Monoclinic InGa3NAs3 from first principles

The starting structure is that of GaAs (F-43m), with 1/4 of the Ga replaced by In and 1/4 of the As replaced by N in one ordered arrangement.

Structure relaxed by r2SCAN in our DFT code. Relaxed separately: the hybrid HSE06 (our DFT code) and PBEsol (our DFT code).

Computing times, on virtual CPUs of a shared AMD EPYC server
Method | k-points | One run
r2SCAN (our DFT code) | 7×10×5 | 3.4 min on 1 CPU
PBEsol (our DFT code) | 7×10×5 | 1.8 min on 1 CPU
r2SCAN+D3(BJ) (our DFT code) | 7×10×5 | 2.4 min on 1 CPU
TM (VASP) | 7×10×5 | not given
HSEsol (our DFT code) | 6×8×4 | 2 min on 4 CPUs
HSE06 (our DFT code) | 6×8×4 | 89 s on 6 CPUs
One run is the wall time to compute the 8-atom cell from scratch, at fixed geometry with those k-points, plus any analysis of its bands, orbitals and charges, which differs between methods.

The hardness isn't simulated, but is estimated as 0.151 times the shear modulus, by Teter's empirical rule. In tests on known covalent crystals, that was typically within 20% of the measured hardness, and at times 50% off. It leaves out the hardening of real samples by alloying, dopants and other defects. HSE06 tends to make a metal's bands too wide and its moments too large, so a GGA is often nearer to measurement. The density of states is a broadened average over interpolated bands, and can be 20% or more from the value at the Fermi level itself.

The crystal is monoclinic (Pm). Its primitive cell in extended XYZ format, in Å:
8
Lattice="-0.0391 5.4253 0 0 0 -3.8612 -7.8751 0.0038 0" pbc="T T T"
N -5.806 4.044 0
Ga -5.832 3.057 -1.931
Ga -4.272 5.266 0
Ga -2.054 2.588 -1.931
As -7.752 1.561 -1.931
As -4.105 1.314 -1.931
As -2.113 4.037 0
In -7.636 5.278 0

Property | r2SCAN | HSE06 | PBEsol
Formation energy (eV/atom) | −0.278 | −0.238 | −0.162
Volume per atom (Å³) | 20.62 | 20.68 | 20.47
Bulk modulus (GPa) | n/a | 80 | 77
Vickers hardness estimate (GPa) | n/a | 6.9 | 6.2
Density of states at E_F (states/eV per atom) | 0.03 | 0.02 | 0.06
Shear modulus (GPa) | n/a | 46 | 41

It has no band gap in r2SCAN. It has none in HSEsol or HSE06 either. The tight-binding model GFN1-xTB has no result, as it failed a test of convergence.

At 0 K, r2SCAN finds no imaginary vibration at the zone centre, though the machine-learned potential SevenNet-0 finds almost no stiffness against one strain.